Sr6Y2Cr4O15 (C2)

The starting structure is that of Sr6Y2Al4O15 (C2), with Al replaced by Cr.

VASP relaxed the atoms and the lattice in PBE+U, with PBE PAW potentials (O, Cr_pv, Sr_sv, Y_sv), a 520 eV cutoff, Gaussian smearing of 0.05 eV, U = 3.7 eV on Cr d and 4×4×3 k-points along the computed cell's own vectors. r2SCAN was run once at that geometry, with no U, from the same starting spins. Its potential for Cr has the 3p shell in the core. The spins are collinear and spin–orbit coupling is left out, so no moment has an orbital part. An atom's moment is the part within a sphere round it, so the atoms' moments needn't add up to the cell's. In a test, such moments on V to Ni lay typically 0.2 to 0.4 μB from measured ordered moments. In a test, a search of spin orders like the one below ended with antiparallel spins for three in four known antiferromagnets, and with parallel ones for seven in eight ferromagnets.

Computing times, on virtual CPUs of a shared Intel Xeon server
Method | k-points | Work | Runs | Total CPU time
PBE+U (VASP) | 4×4×3 | 1 cell of 27 atoms, relaxed | 7 | 12 h
r2SCAN (VASP) | 4×4×3 | 1 cell of 27 atoms, fixed geometry | 1 | 4.4 h
A total includes any relaxation, mostly from another method's geometry, and further runs for band edges, spin states, other properties or references, whose cells and meshes can differ.

The PBE+U formation energy is against the pure elements, each relaxed by the same method but with no U on Cr. It includes the fitted corrections of Wang et al. (2021) that the Materials Project uses: −0.687 eV for each O and −1.999 eV for each Cr. In a test on known compounds, such values lay typically 0.05 eV per atom from measured enthalpies, and over 0.18 in one case of ten. It doesn't show whether the crystal is stable against other compounds.

Property | Method and value
Net spin moment of the 27-atom cell | PBE+U gives 0.00 μB, r2SCAN gives 0.01 μB
Formation energy | PBE+U gives −2.913 eV/atom
Volume | PBE+U gives 14.90 Å³ per atom

In PBE+U the state given has antiparallel spins that cancel, and a gap at the computed k-points. Its spins started with sizes of 4 μB on Cr. The crystal was first relaxed from a start with parallel spins, and two other patterns of signs were then tried at that geometry. The lower lay 14 meV per atom of Cr below the first state, so it was relaxed in its turn and is the one given. The first had parallel spins, with a net moment of 12.00 μB for this cell. An order that wasn't tried may lie lower. The relaxation kept the symmetry of the atoms and their starting spins. Any distortions of under 0.02 Å were then averaged out.

The crystal is monoclinic (C2). Its 27-atom cell in fractional coordinates:
a, b, c = 8.857, 8.857, 8.35 Å; α, β, γ = 89.36°, 89.36°, 37.9°
O 0.8737 0.8275 0.0122
O 0.1725 0.1263 0.9878
O 0.4978 0.0378 0.2326
O 0.9622 0.5022 0.7674
O 0.9543 0.5239 0.2369
O 0.4761 0.0457 0.7631
O 0.426 0.7441 0.303
O 0.2559 0.574 0.697
O 0.8655 0.1961 0.2596
O 0.8039 0.1345 0.7404
O 0.2152 0.6087 0.2751
O 0.3913 0.7848 0.7249
O 0.808 0.8671 0.4825
O 0.1329 0.192 0.5175
O 0.5128 0.4872 0
Cr 0.8534 0.8098 0.2491
Cr 0.1902 0.1466 0.7509
Cr 0.5182 0.4819 0.2263
Cr 0.5181 0.4818 0.7737
Sr 0.6868 0.6741 0.5102
Sr 0.3259 0.3132 0.4898
Sr 0.6575 0.7034 0.9952
Sr 0.2966 0.3425 0.0048
Sr 0.0379 0.9621 0
Sr 0.0828 0.9172 0.5
Y 0.8502 0.8368 0.7468
Y 0.1632 0.1498 0.2532

Spin moments in μB, in the same order of atoms:
PBE+U: 0.00 0.00 −0.01 0.01 −0.02 0.02 0.01 −0.01 0.00 0.00 −0.02 0.02 −0.01 0.01 0.00 2.88 −2.88 −2.82 2.82 0.00 0.00 0.00 0.00 0.00 0.00 0.02 −0.02
r2SCAN: 0.01 −0.01 0.00 0.00 0.00 0.00 −0.01 0.01 −0.03 0.03 −0.04 0.04 0.00 0.00 0.00 2.78 −2.78 −2.69 2.69 0.00 0.00 0.00 0.00 0.00 0.00 0.02 −0.02